Relaxed structures: TiSn2S6

In TiSn2S6, one Ti atom in 4 was replaced by V, Sb or Ta. All runs used one cell of 36 atoms, in which the atoms and the lattice relaxed.

V substituting for Ti in TiSn2S6 (P-3m1), 1 in 4, spin-polarized, relaxed in PBE+D3(BJ) (VASP):
{"group": "P-3m1", "cell": {"a": 7.141, "c": 17.127}, "sites": [["S", "2d", "1/3", "2/3", 0.2389], ["S", "2d", "1/3", "2/3", 0.5846], ["S", "2d", "1/3", "2/3", 0.9219], ["S", "6i", 0.1639, 0.3277, 0.0775], ["S", "6i", 0.1666, 0.3332, 0.7609], ["S", "6i", 0.1667, 0.3335, 0.4155], ["Sn", "2c", 0, 0, 0.3273], ["Sn", "6i", 0.0001, 0.5, 0.3272], ["Ti", "3e", 0, 0.5, 0], ["V", "1a", 0, 0, 0]]}

Sb substituting for Ti in TiSn2S6 (P-3m1), 1 in 4, spin-polarized, relaxed in PBE+D3(BJ) (VASP):
{"group": "P-3m1", "cell": {"a": 7.232, "c": 17.153}, "sites": [["S", "2d", "1/3", "2/3", 0.2416], ["S", "2d", "1/3", "2/3", 0.584], ["S", "2d", "1/3", "2/3", 0.922], ["S", "6i", 0.1667, 0.3334, 0.4158], ["S", "6i", 0.1668, 0.3335, 0.7585], ["S", "6i", 0.1748, 0.3496, 0.0798], ["Sb", "1a", 0, 0, 0], ["Sn", "2c", 0, 0, 0.3286], ["Sn", "6i", 0.0003, 0.5002, 0.6713], ["Ti", "3e", 0, 0.5, 0]]}

Ta substituting for Ti in TiSn2S6 (P-3m1), 1 in 4, spin-polarized, relaxed in PBE+D3(BJ) (VASP):
{"group": "P-3m1", "cell": {"a": 7.148, "c": 17.243}, "sites": [["S", "2d", "1/3", "2/3", 0.2406], ["S", "2d", "1/3", "2/3", 0.5843], ["S", "2d", "1/3", "2/3", 0.9223], ["S", "6i", 0.1665, 0.3331, 0.08], ["S", "6i", 0.1666, 0.3332, 0.4156], ["S", "6i", 0.1668, 0.3336, 0.7595], ["Sn", "2c", 0, 0, 0.328], ["Sn", "6i", 0, 0.5, 0.6719], ["Ta", "1a", 0, 0, 0], ["Ti", "3e", 0, 0.5, 0]]}
